Relaxed structures: HfGe2SiO8

The amount of N in HfGe2SiO8 was varied, by putting it in place of one O atom (next to 2 Ge and 1 Hf) in cells of 24 and 12 atoms. In each cell the atoms and the lattice relaxed.

N substituting for O (next to 2 Ge and 1 Hf) in HfGe2SiO8 (Cmmm), 6.25% N, spin-polarized, relaxed in PBEsol (VASP):
24
Lattice="-0.003 6.2265 0 -6.4318 0.0031 0 3.2174 -3.1148 5.8837" pbc="T T T"
O -5.133 0.009 0.007
O -4.528 3.113 0.029
O -3.202 1.248 1.211
O -0.014 1.869 1.239
Ge -0.035 -0.078 1.4
Ge -3.201 3.191 1.394
O 0.002 4.271 1.357
O -3.211 5.07 1.379
N -1.191 0.014 2.939
O 1.158 0.051 2.939
Hf -3.282 0.275 2.939
Hf 0.017 2.934 2.939
O -4.361 3.01 2.939
O -2.043 3.03 2.939
O 0.005 -1.955 4.521
O -3.208 -1.157 4.499
Ge -0.035 -0.078 4.478
Ge -3.201 3.191 4.483
O -0.014 1.869 4.639
O -3.202 1.248 4.667
O 1.904 3.11 5.849
Si -3.207 -0.006 5.881
O 1.299 0.006 5.871
Si 0.008 3.106 5.88

N substituting for O (next to 2 Ge and 1 Hf) in HfGe2SiO8 (Cmmm), 12.5% N, spin-polarized, relaxed in PBEsol (VASP):
12
Lattice="3.2784 -3.1406 0 3.2784 3.1406 0 0 0 5.866" pbc="T T T"
O 1.26 0 0
Si 3.409 0 0
O 5.212 0 0
O 3.285 -1.207 1.291
O 3.285 1.207 1.291
Ge 6.551 0 1.397
O 1.198 0 2.933
Hf 3.212 0 2.933
N 5.362 0 2.933
Ge 6.551 0 4.469
O 3.285 -1.207 4.575
O 3.285 1.207 4.575
